Tetragonal Er12Fe2In3 from first principles

The starting structure is Materials Project mp-1212895.

Method
VASP relaxed the atoms and the lattice in PBE, with PBE PAW potentials (Fe_pv, In_d, Er_3), a 520 eV cutoff, Gaussian smearing of 0.1 eV and 4×4×4 k-points along the computed cell's own vectors. The spins are collinear and spin–orbit coupling is left out, so no moment has an orbital part. An atom's moment is the part within a sphere round it, so the atoms' moments needn't add up to the cell's. In a test, such moments on V to Ni lay typically 0.2 to 0.4 μB from measured ordered moments. In a test, a search of spin orders like the one below ended with antiparallel spins for three in four known antiferromagnets, and with parallel ones for seven in eight ferromagnets.

Computing times, on virtual CPUs of a shared server
Method | k-points | Work | Runs | Total CPU time
PBE (VASP) | 4×4×4 | 1 cell of 17 atoms, relaxed | 4 | 3.1 h
A total includes any relaxation, mostly from another method's geometry, and further runs for band edges, spin states, other properties or references, whose cells and meshes can differ.

The 4f electrons of Er are frozen in the core, as in Er³⁺, so no computed moment includes theirs. By Hund's rules the free ion has 9 μB, from spin and orbit together, and a crystal's field can lower that. The PBE formation energy is against the pure elements, each relaxed by the same method, and has no fitted corrections. In a test on known compounds, such values lay typically 0.05 eV per atom from measured enthalpies, and over 0.18 in one case of ten. It doesn't show whether the crystal is stable against other compounds.

Results
Net spin moment of the 17-atom cell, without the 4f electrons of Er: PBE gives 0.56 μB
Formation energy: PBE gives −0.233 eV/atom
Volume: PBE gives 26.54 Å³ per atom

In PBE the state given has parallel spins, and no gap or one of under 0.1 eV. Its spins started with sizes of 3 μB on Fe. The crystal was first relaxed from a start with parallel spins, and one other pattern of signs was then tried at that geometry. The first state is the one given. The other had no atom with a moment of 0.1 μB or more, with a net moment of 0.00 μB for this cell, and lay 8 meV per atom of Fe above it. So small a difference leaves the true order open. The relaxation kept the symmetry of the atoms and their starting spins. Any distortions of under 0.02 Å were then averaged out.

Structure
The crystal is tetragonal (I4/mmm). Its 17-atom cell in extended XYZ format, in Å:
17
Lattice="-4.7929 4.7929 4.91 4.7929 -4.7929 4.91 4.7929 4.7929 -4.91" pbc="T T T"
Fe 0 0 3.823
Fe 0 0 5.997
In 0 0 0
In 0 4.793 0
In 4.793 0 0
Er 2.914 2.914 0
Er 1.879 1.879 4.91
Er 1.879 -1.879 4.91
Er -1.879 1.879 4.91
Er 0 2.367 2.064
Er 4.793 2.426 2.846
Er 0 7.219 2.064
Er 7.219 0 2.064
Er 4.793 -2.426 2.846
Er -2.426 4.793 2.846
Er 2.367 0 2.064
Er 2.426 4.793 2.846

Spin moments in μB, without the 4f electrons of Er, in the same order of atoms:
PBE: 0.83 0.83 0.00 −0.01 −0.01 −0.11 −0.11 −0.11 −0.11 −0.06 −0.06 −0.06 −0.06 −0.06 −0.06 −0.06 −0.06